Relaxed structures: AuCu3

Films of AuCu3 with (110) faces were cut to different thicknesses. Each has the bulk's composition, and bare surfaces. Indices refer to the conventional cell of the ordered crystal (Pmmm). On the tetragonal axes of the simpler crystal in which Cu and Au aren't told apart, (110) is of the type {101}. The in-plane lattice was held at the bulk's, and all atoms relaxed.

AuCu3 (Pmmm), relaxed in PBEsol:
{"group": "Pmmm", "cell": {"a": 2.715, "b": 3.493, "c": 5.416}, "sites": [["Au", "1c", 0, 0, 0.5], ["Cu", "1a", 0, 0, 0], ["Cu", "2t", 0.5, 0.5, 0.228]]}

The (110) surface of AuCu3 (Pmmm), 4.3 Å film, relaxed in r2SCAN:
8
Lattice="5.4582 0 0 0 4.4422 0 0 0 15.1435" pbc="T T F"
Au 2.729 2.754 6.344
Cu 0 2.728 6.528
Cu 1.283 0.517 6.579
Cu 4.175 0.517 6.579
Cu 0 1.137 8.616
Cu 1.283 3.347 8.565
Cu 4.175 3.347 8.565
Au 2.729 1.11 8.8

The (110) surface of AuCu3 (Pmmm), 4.3 Å film, relaxed in PBEsol:
8
Lattice="5.4154 0 0 0 4.4239 0 0 0 15.1435" pbc="T T F"
Au 2.708 2.736 6.37
Cu 0 2.71 6.534
Cu 1.28 0.507 6.574
Cu 4.136 0.507 6.574
Cu 0 1.138 8.61
Cu 1.28 3.341 8.57
Cu 4.136 3.341 8.57
Au 2.708 1.112 8.774

The (110) surface of AuCu3 (Pmmm), 6.4 Å film, relaxed in r2SCAN:
12
Lattice="5.4582 0 0 0 4.4422 0 0 0 17.2871" pbc="T T F"
Au 2.729 2.777 6.41
Cu 1.258 0.495 6.551
Cu 4.2 0.495 6.551
Cu 0 2.714 6.586
Cu 0 1.096 8.644
Au 2.729 1.096 8.644
Cu 1.265 3.317 8.644
Cu 4.194 3.317 8.644
Cu 1.258 1.696 10.736
Cu 4.2 1.696 10.736
Cu 0 3.919 10.701
Au 2.729 3.857 10.877

The (110) surface of AuCu3 (Pmmm), 6.4 Å film, relaxed in PBEsol:
12
Lattice="5.4154 0 0 0 4.4239 0 0 0 17.2871" pbc="T T F"
Au 2.708 2.744 6.429
Cu 1.257 0.477 6.557
Cu 4.159 0.477 6.557
Cu 0 2.688 6.594
Cu 0 1.091 8.644
Au 2.708 1.091 8.644
Cu 1.263 3.303 8.644
Cu 4.153 3.303 8.644
Cu 1.257 1.705 10.73
Cu 4.159 1.705 10.73
Cu 0 3.918 10.693
Au 2.708 3.862 10.858

The (110) surface of AuCu3 (Pmmm), 8.6 Å film, relaxed in r2SCAN:
16
Lattice="5.4582 0 0 0 4.4422 0 0 0 19.4306" pbc="T T F"
Au 2.729 2.769 6.384
Cu 1.258 0.491 6.563
Cu 4.2 0.491 6.563
Cu 0 2.709 6.568
Cu 1.252 3.33 8.625
Cu 4.206 3.33 8.625
Cu 0 1.106 8.668
Au 2.729 1.136 8.661
Cu 1.252 1.63 10.806
Cu 4.206 1.63 10.806
Au 2.729 3.824 10.769
Cu 0 3.854 10.763
Cu 1.258 0.027 12.868
Cu 4.2 0.027 12.868
Cu 0 2.251 12.863
Au 2.729 2.191 13.047

The (110) surface of AuCu3 (Pmmm), 8.6 Å film, relaxed in PBEsol:
16
Lattice="5.4154 0 0 0 4.4239 0 0 0 19.4306" pbc="T T F"
Au 2.708 2.74 6.411
Cu 1.257 0.476 6.569
Cu 4.159 0.476 6.569
Cu 0 2.684 6.58
Cu 1.25 3.308 8.632
Cu 4.165 3.308 8.632
Cu 0 1.094 8.671
Au 2.708 1.12 8.662
Cu 1.25 1.632 10.799
Cu 4.165 1.632 10.799
Cu 0 3.846 10.76
Au 2.708 3.82 10.768
Cu 1.257 0.04 12.861
Cu 4.159 0.04 12.861
Cu 0 2.255 12.85
Au 2.708 2.199 13.02
